Relaxed structures: SnO2

In SnO2, every Sn atom was replaced by Si, Ti, Ge or Zr. Each began in the structure of SnO2, and the atoms and the lattice relaxed within its symmetry.

ZrO2 (I41/amd), held on the lattice of SnO2, relaxed in PBEsol (VASP):
{"group": "I4_1/amd", "origin": 2, "cell": {"a": 4.015, "c": 10.264}, "sites": [["O", "8e", 0, 0.25, 0.0808], ["Zr", "4a", 0, 0.25, 0.875]]}
